Relaxed structures: InB26P27

A second In atom was put on B sites at different distances from the first, in In-doped BP. All runs used one cell of 54 atoms, in which the atoms and the lattice relaxed.

InB26P27 (F-43m), relaxed in HSE06 (our DFT code):
{"group": "F-43m", "cell": {"a": 13.739}, "sites": [["B", "16e", 0.1665, 0.1665, 0.3335], ["B", "16e", 0.1666, 0.1666, 0.6666], ["B", "24f", 0, 0, 0.3336], ["B", "48h", 0.0004, 0.1694, 0.1694], ["In", "4a", 0, 0, 0], ["P", "4d", 0.25, 0.25, 0.75], ["P", "16e", 0.0833, 0.0833, 0.4167], ["P", "16e", 0.0968, 0.0968, 0.0968], ["P", "24g", 0.0822, 0.25, 0.25], ["P", "48h", 0.0831, 0.0831, 0.7499]]}

InB26P27 (F-43m), relaxed in PBEsol (our DFT code):
{"group": "F-43m", "cell": {"a": 13.723}, "sites": [["B", "16e", 0.1665, 0.1665, 0.3335], ["B", "16e", 0.1666, 0.1666, 0.6666], ["B", "24f", 0, 0, 0.3336], ["B", "48h", 0.0002, 0.1693, 0.1693], ["In", "4a", 0, 0, 0], ["P", "4d", 0.25, 0.25, 0.75], ["P", "16e", 0.0833, 0.0833, 0.4167], ["P", "16e", 0.0971, 0.0971, 0.0971], ["P", "24g", 0.0821, 0.25, 0.25], ["P", "48h", 0.0831, 0.0831, 0.7499]]}

InB26P27 (F-43m), relaxed in r2SCAN (our DFT code):
{"group": "F-43m", "cell": {"a": 13.779}, "sites": [["B", "16e", 0.1665, 0.1665, 0.3335], ["B", "16e", 0.1666, 0.1666, 0.6666], ["B", "24f", 0, 0, 0.3336], ["B", "48h", 0.0005, 0.1693, 0.1693], ["In", "4a", 0, 0, 0], ["P", "4d", 0.25, 0.25, 0.75], ["P", "16e", 0.0833, 0.0833, 0.4167], ["P", "16e", 0.0967, 0.0967, 0.0967], ["P", "24g", 0.0821, 0.25, 0.25], ["P", "48h", 0.0831, 0.0831, 0.7499]]}

InB26P27 (F-43m), relaxed in LDA (VASP):
{"group": "F-43m", "cell": {"a": 13.656}, "sites": [["B", "16e", 0.1665, 0.1665, 0.3335], ["B", "16e", 0.1666, 0.1666, 0.6666], ["B", "24f", 0, 0, 0.3336], ["B", "48h", 0.0002, 0.1693, 0.1693], ["In", "4a", 0, 0, 0], ["P", "4d", 0.25, 0.25, 0.75], ["P", "16e", 0.0833, 0.0833, 0.4167], ["P", "16e", 0.097, 0.097, 0.097], ["P", "24g", 0.0822, 0.25, 0.25], ["P", "48h", 0.0831, 0.0831, 0.7499]]}

In2B25P27 (Imm2), close pair, relaxed in HSE06 (our DFT code):
{"group": "Imm2", "cell": {"a": 9.789, "b": 9.843, "c": 13.955}, "sites": [["B", "2a", 0, 0, 0.0005], ["B", "2a", 0, 0, 0.3361], ["B", "2a", 0, 0, 0.666], ["B", "4c", 0.1663, 0.5, 0.1678], ["B", "4c", 0.1671, 0.5, 0.499], ["B", "4d", 0, 0.3247, 0.6583], ["B", "4d", 0, 0.3258, 0.0089], ["B", "4d", 0, 0.3336, 0.3335], ["B", "8e", 0.165, 0.1682, 0.5016], ["B", "8e", 0.1656, 0.1694, 0.1652], ["B", "8e", 0.1661, 0.161, 0.8326], ["In", "4c", 0.1613, 0.5, 0.8296], ["P", "2b", 0, 0.5, 0.2507], ["P", "2b", 0, 0.5, 0.5816], ["P", "2b", 0, 0.5, 0.9515], ["P", "4c", 0.148, 0, 0.4277], ["P", "4c", 0.1662, 0, 0.7512], ["P", "4c", 0.1676, 0, 0.0837], ["P", "4d", 0, 0.1666, 0.5806], ["P", "4d", 0, 0.1667, 0.917], ["P", "4d", 0, 0.1668, 0.2513], ["P", "8e", 0.1641, 0.3054, 0.7361], ["P", "8e", 0.1661, 0.3314, 0.085], ["P", "8e", 0.1669, 0.333, 0.416]]}

In2B25P27 (Imm2), close pair, relaxed in PBEsol (our DFT code):
{"group": "Imm2", "cell": {"a": 9.769, "b": 9.83, "c": 13.937}, "sites": [["B", "2b", 0, 0.5, 0.0006], ["B", "2b", 0, 0.5, 0.3357], ["B", "2b", 0, 0.5, 0.6659], ["B", "4c", 0.1663, 0, 0.1677], ["B", "4c", 0.1671, 0, 0.4989], ["B", "4d", 0, 0.1664, 0.3334], ["B", "4d", 0, 0.1751, 0.0092], ["B", "4d", 0, 0.1751, 0.658], ["B", "8e", 0.1654, 0.3318, 0.5014], ["B", "8e", 0.1656, 0.331, 0.1653], ["B", "8e", 0.166, 0.3389, 0.8328], ["In", "4c", 0.1598, 0, 0.8295], ["P", "2a", 0, 0, 0.2508], ["P", "2a", 0, 0, 0.5815], ["P", "2a", 0, 0, 0.9531], ["P", "4c", 0.1481, 0.5, 0.4275], ["P", "4c", 0.1662, 0.5, 0.7512], ["P", "4c", 0.1676, 0.5, 0.0838], ["P", "4d", 0, 0.3334, 0.2513], ["P", "4d", 0, 0.3334, 0.9171], ["P", "4d", 0, 0.3336, 0.5803], ["P", "8e", 0.164, 0.1951, 0.7359], ["P", "8e", 0.1663, 0.1688, 0.0851], ["P", "8e", 0.167, 0.167, 0.416]]}

In2B25P27 (Imm2), close pair, relaxed in r2SCAN (our DFT code):
{"group": "Imm2", "cell": {"a": 9.818, "b": 9.873, "c": 13.998}, "sites": [["B", "2a", 0, 0, 0.0005], ["B", "2a", 0, 0, 0.3362], ["B", "2a", 0, 0, 0.6661], ["B", "4c", 0.1663, 0.5, 0.1678], ["B", "4c", 0.1671, 0.5, 0.499], ["B", "4d", 0, 0.3244, 0.6584], ["B", "4d", 0, 0.3263, 0.0089], ["B", "4d", 0, 0.3336, 0.3335], ["B", "8e", 0.1649, 0.1681, 0.5016], ["B", "8e", 0.1657, 0.1695, 0.1652], ["B", "8e", 0.1661, 0.161, 0.8325], ["In", "4c", 0.1613, 0.5, 0.8297], ["P", "2b", 0, 0.5, 0.2508], ["P", "2b", 0, 0.5, 0.5815], ["P", "2b", 0, 0.5, 0.9512], ["P", "4c", 0.1481, 0, 0.4276], ["P", "4c", 0.1662, 0, 0.7512], ["P", "4c", 0.1676, 0, 0.0837], ["P", "4d", 0, 0.1667, 0.917], ["P", "4d", 0, 0.1667, 0.5806], ["P", "4d", 0, 0.1668, 0.2513], ["P", "8e", 0.1641, 0.3057, 0.7363], ["P", "8e", 0.166, 0.3314, 0.085], ["P", "8e", 0.1669, 0.333, 0.416]]}

In2B25P27 (I-4m2), middle pair, relaxed in HSE06 (our DFT code):
{"group": "I-4m2", "cell": {"a": 9.828, "c": 13.902}, "sites": [["B", "2a", 0, 0, 0], ["B", "8g", 0.1723, 0.1723, 0.5], ["B", "8i", 0, 0.3328, 0.0003], ["B", "8i", 0, 0.3385, 0.6675], ["B", "8i", 0, 0.3385, 0.3338], ["B", "16j", 0.1684, 0.1697, 0.836], ["In", "4e", 0, 0, 0.3336], ["P", "2d", 0, 0.5, 0.75], ["P", "4f", 0, 0.5, 0.0846], ["P", "8h", 0.1672, 0.3328, 0.25], ["P", "8i", 0, 0.166, 0.0833], ["P", "8i", 0, 0.1929, 0.7631], ["P", "8i", 0, 0.1932, 0.4301], ["P", "16j", 0.1678, 0.3317, 0.9165]]}

In2B25P27 (I-4m2), middle pair, relaxed in PBEsol (our DFT code):
{"group": "I-4m2", "cell": {"a": 9.813, "c": 13.883}, "sites": [["B", "2b", 0, 0, 0.5], ["B", "8g", 0.1723, 0.1723, 0], ["B", "8i", 0, 0.3328, 0.5003], ["B", "8i", 0, 0.3384, 0.1673], ["B", "8i", 0, 0.3384, 0.8336], ["B", "16j", 0.1685, 0.1695, 0.3359], ["In", "4e", 0, 0, 0.1662], ["P", "2c", 0, 0.5, 0.25], ["P", "4f", 0, 0.5, 0.5847], ["P", "8h", 0.1672, 0.3328, 0.75], ["P", "8i", 0, 0.1661, 0.5833], ["P", "8i", 0, 0.1933, 0.2633], ["P", "8i", 0, 0.1938, 0.9304], ["P", "16j", 0.1678, 0.3317, 0.4165]]}

In2B25P27 (I-4m2), middle pair, relaxed in r2SCAN (our DFT code):
{"group": "I-4m2", "cell": {"a": 9.857, "c": 13.944}, "sites": [["B", "2a", 0, 0, 0], ["B", "8g", 0.1723, 0.1723, 0.5], ["B", "8i", 0, 0.3328, 0.0003], ["B", "8i", 0, 0.3384, 0.6677], ["B", "8i", 0, 0.3384, 0.3339], ["B", "16j", 0.1682, 0.1698, 0.836], ["In", "4e", 0, 0, 0.3336], ["P", "2d", 0, 0.5, 0.75], ["P", "4f", 0, 0.5, 0.0847], ["P", "8h", 0.1672, 0.3328, 0.25], ["P", "8i", 0, 0.166, 0.0833], ["P", "8i", 0, 0.1926, 0.763], ["P", "8i", 0, 0.1929, 0.43], ["P", "16j", 0.1679, 0.3317, 0.9165]]}

In2B25P27 (R3m), far pair, relaxed in HSE06 (our DFT code):
{"group": "R3m", "cell": {"a": 9.829, "c": 24.074}, "sites": [["B", "3a", 0, 0, 0.3334], ["B", "9b", 0.106, 0.553, 0.554], ["B", "9b", 0.1071, 0.5535, 0.2206], ["B", "9b", 0.1109, 0.5554, 0.8887], ["B", "9b", 0.2209, 0.4417, 0.4465], ["B", "9b", 0.2211, 0.4422, 0.7799], ["B", "9b", 0.222, 0.111, 0.4446], ["B", "18c", 0, 0.3281, 0.333], ["In", "3a", 0, 0, 0.6662], ["In", "3a", 0, 0, 0.9996], ["P", "3a", 0, 0, 0.0963], ["P", "3a", 0, 0, 0.4167], ["P", "3a", 0, 0, 0.7629], ["P", "9b", 0.0745, 0.5373, 0.301], ["P", "9b", 0.0746, 0.5373, 0.6348], ["P", "9b", 0.1089, 0.5545, 0.9724], ["P", "9b", 0.2212, 0.4424, 0.5275], ["P", "9b", 0.2216, 0.4432, 0.8607], ["P", "9b", 0.2221, 0.4442, 0.1946], ["P", "18c", 0.0002, 0.333, 0.0835]]}

In2B25P27 (R3m), far pair, relaxed in PBEsol (our DFT code):
{"group": "R3m", "cell": {"a": 9.815, "c": 24.037}, "sites": [["B", "3a", 0, 0, 0.3334], ["B", "9b", 0.1063, 0.5531, 0.554], ["B", "9b", 0.1073, 0.5537, 0.2206], ["B", "9b", 0.1109, 0.5554, 0.8887], ["B", "9b", 0.2208, 0.4417, 0.4464], ["B", "9b", 0.221, 0.442, 0.7798], ["B", "9b", 0.222, 0.111, 0.4446], ["B", "18c", 0.0003, 0.3284, 0.3331], ["In", "3a", 0, 0, 0.6661], ["In", "3a", 0, 0, 0.9995], ["P", "3a", 0, 0, 0.0965], ["P", "3a", 0, 0, 0.4167], ["P", "3a", 0, 0, 0.7631], ["P", "9b", 0.0737, 0.5369, 0.301], ["P", "9b", 0.074, 0.537, 0.6348], ["P", "9b", 0.1089, 0.5544, 0.9724], ["P", "9b", 0.2212, 0.4424, 0.5275], ["P", "9b", 0.2216, 0.4432, 0.8607], ["P", "9b", 0.2221, 0.4442, 0.1946], ["P", "18c", 0.0001, 0.3331, 0.0835]]}

In2B25P27 (R3m), far pair, relaxed in r2SCAN (our DFT code):
{"group": "R3m", "cell": {"a": 9.859, "c": 24.147}, "sites": [["B", "3a", 0, 0, 0.3335], ["B", "9b", 0.1058, 0.5529, 0.554], ["B", "9b", 0.107, 0.5535, 0.2206], ["B", "9b", 0.1108, 0.5554, 0.8887], ["B", "9b", 0.221, 0.4419, 0.4466], ["B", "9b", 0.2212, 0.4424, 0.7799], ["B", "9b", 0.2219, 0.111, 0.4446], ["B", "18c", 0.0053, 0.3385, 0.9995], ["In", "3a", 0, 0, 0.6662], ["In", "3a", 0, 0, 0.9996], ["P", "3a", 0, 0, 0.0962], ["P", "3a", 0, 0, 0.4167], ["P", "3a", 0, 0, 0.7629], ["P", "9b", 0.0749, 0.5375, 0.6349], ["P", "9b", 0.075, 0.5375, 0.301], ["P", "9b", 0.1088, 0.5544, 0.9724], ["P", "9b", 0.2211, 0.4423, 0.5275], ["P", "9b", 0.2216, 0.4432, 0.8607], ["P", "9b", 0.2221, 0.4442, 0.1946], ["P", "18c", 0.0002, 0.333, 0.0835]]}

In2B25P27 (R3m), far pair, relaxed in LDA (VASP):
{"group": "R3m", "cell": {"a": 9.766, "c": 23.918}, "sites": [["B", "3a", 0, 0, 0.3334], ["B", "9b", 0.1063, 0.5532, 0.554], ["B", "9b", 0.1074, 0.5537, 0.2206], ["B", "9b", 0.1109, 0.5554, 0.8887], ["B", "9b", 0.2208, 0.4417, 0.4464], ["B", "9b", 0.221, 0.442, 0.7797], ["B", "9b", 0.222, 0.111, 0.4446], ["B", "18c", 0.0003, 0.3284, 0.3331], ["In", "3a", 0, 0, 0.6661], ["In", "3a", 0, 0, 0.9995], ["P", "3a", 0, 0, 0.0964], ["P", "3a", 0, 0, 0.4167], ["P", "3a", 0, 0, 0.763], ["P", "9b", 0.074, 0.537, 0.301], ["P", "9b", 0.0742, 0.5371, 0.6348], ["P", "9b", 0.1089, 0.5545, 0.9724], ["P", "9b", 0.2212, 0.4425, 0.5275], ["P", "9b", 0.2216, 0.4432, 0.8607], ["P", "9b", 0.2221, 0.4442, 0.1946], ["P", "18c", 0.0001, 0.3331, 0.0835]]}
